Computed properties of Pb2Cd6Se7S (Cm)

This crystal was built from PbSn3S4 (Pm) by replacing 87.5% of the S by Se in an ordered pattern, then replacing Sn by Cd.

How was it computed?
We optimised the atoms and lattice with plane-wave HSE06 in VASP, keeping the symmetry. For comparison we relaxed it with r2SCAN (VASP) and the machine-learned potential MACE-MPA-0.

Computing times, on virtual CPUs of a shared Intel Xeon server
Method | k-points | One run
HSE06 (VASP) | 2×2×2 | 5.1 min on 16 CPUs
r2SCAN (VASP) | 4×4×3 | 4.4 min on 6 CPUs
mBJ (VASP) | 4×4×3 | 4.2 min on 4 CPUs
MS0 (VASP) | 4×4×3 | 5.2 min on 4 CPUs
r2SCANh (VASP) | 2×2×2 | 3.1 min on 16 CPUs
MACE-MPA-0 | n/a | under 1 s on 1 CPU
One run is the wall time to compute the 16-atom cell from scratch, at fixed geometry with those k-points, plus any analysis of its bands, orbitals and charges, which differs between methods. Semilocal runs correct the energies, forces and stresses of HSE06 (VASP) for a coarse k-mesh, and a single run's time leaves them out.

The cell's proportions changed by 39% as it relaxed. A machine-learned potential finds that this structure, once disturbed, distorts and gains at least 58 meV per atom. Spin-orbit coupling is left out of the properties listed below, though the crystal holds Pb. The formation energy's elemental references include the S8 molecule. The HSE06 k-mesh is coarse, which can put its gap about 0.05 eV off.

Where are the atoms?
Monoclinic, Cm (No. 8), with a = 14.203 Å, b = 8.208 Å, c = 8.358 Å, β = 125.8°
Se 2a (0.7518, 0, 0.267), 2a (0.2329, 0, 0.777), 2a (0.7328, 0, 0.795), 4b (0.4733, 0.250, 0.736), 4b (0.0116, 0.251, 0.306)
S 2a (0.2508, 0, 0.244)
Cd 2a (0.9922, 0, 0.524), 2a (0.4830, 0, 0.517), 4b (0.2435, 0.245, 0.037), 4b (0.2440, 0.262, 0.552)
Pb 2a (0.0020, 0, 0.037), 2a (0.4940, 0, 0.024)

What is known of its stability?
At 0 K, MACE-MPA-0 finds a vibration that is very soft or unstable.

What does the calculation predict?
Property | Method and value
Band gap (eV) | HSE06 gives 0.66, r2SCAN gives 0.20
Formation energy (eV/atom) | HSE06 gives −0.586, r2SCAN gives −0.642, MACE-MPA-0 gives −0.500
Volume per atom (Å³) | HSE06 gives 24.69, r2SCAN gives 24.53, MACE-MPA-0 gives 25.26

In HSE06 the valence edge is mainly Se p and Pb s; the conduction edge is mainly Cd s and Se p.